Relaxed structures: BaTiO3

Superlattices of BaTiO3 and SrTiO3 were built with (110) interfaces. Each has n planes of Ba and then n of Sr, and n was varied. Each stands free: its atoms and lattice relaxed, so the two kinds of layer share one in-plane lattice. The two pure crystals are given unstrained, in the same structure.

BaSrTi2O6 (P4/mmm), 1 + 1 superlattice, unstable to distortion according to a learned potential, relaxed in PBEsol (GPAW):
{"group": "P4/mmm", "cell": {"a": 5.576, "c": 3.937}, "sites": [["Ba", "1b", 0, 0, 0.5], ["O", "2e", 0, 0.5, 0.5], ["O", "4j", 0.2538, 0.2538, 0], ["Sr", "1d", 0.5, 0.5, 0.5], ["Ti", "2f", 0, 0.5, 0]]}

BaSrTi2O6 (Pmma), 2 + 2 superlattice, unstable to distortion according to a learned potential, relaxed in PBEsol (GPAW):
{"group": "Pmma", "cell": {"a": 5.579, "b": 3.941, "c": 11.136}, "sites": [["Ba", "2f", 0.25, 0.5, 0.126], ["O", "2a", 0, 0, 0], ["O", "2c", 0, 0, 0.5], ["O", "2f", 0.25, 0.5, 0.3804], ["O", "2f", 0.25, 0.5, 0.8697], ["O", "4i", 0.0036, 0, 0.746], ["Sr", "2f", 0.25, 0.5, 0.6241], ["Ti", "2e", 0.25, 0, 0.378], ["Ti", "2e", 0.25, 0, 0.8719]]}
